CdTiSb2 (R3m)

The starting structure is that of AlSb (F-43m), with Al replaced by equal parts of Cd and Ti in one ordered arrangement.

The geometry is from PBEsol (GPAW, 550 eV cutoff) under symmetry constraints. Values from the machine-learned potential PET-OMAD-S follow a separate relaxation.

Computing times, on virtual CPUs of a shared server
Method | k-points | One run
PBEsol (GPAW) | 8×8×8 | 2.7 min on 2 CPUs
LAK (VASP) | 8×8×8 | not given
HSE06 (VASP) | 4×4×4 | not given
PET-OMAD-S | n/a | under 1 s on 1 CPU
One run is the wall time to compute the 4-atom cell from scratch, at fixed geometry with those k-points, plus any analysis of its bands, orbitals and charges, which differs between methods.

A machine-learned potential finds that this structure, once disturbed, distorts and gains at least 200 meV per atom.

The crystal is trigonal (R3m). Its primitive cell in JSON:
{"lattice_angstrom": [[-4.4624, 0.0, 0.0], [2.2312, -3.8646, 0.0], [2.2312, 1.2882, 5.8901]], "species": ["Ti", "Cd", "Sb", "Sb"], "fractional": [[0.9016, 0.9508, 0.8523], [0.0226, 0.5113, 0.5338], [0.3345, 0.6672, 0.0017], [0.2414, 0.1207, 0.3621]]}

At 0 K, PET-OMAD-S finds almost no stiffness against one strain. In PBEsol it is unstable against its elements.

Property | Method and value
Formation energy (eV/atom) | PBEsol gives 0.110, PET-OMAD-S gives 0.094
Volume per atom (Å³) | PBEsol gives 25.39, PET-OMAD-S gives 26.04

It has no band gap in PBEsol. PW91 in the program VASP has no result, as it relaxes the crystal to another structure.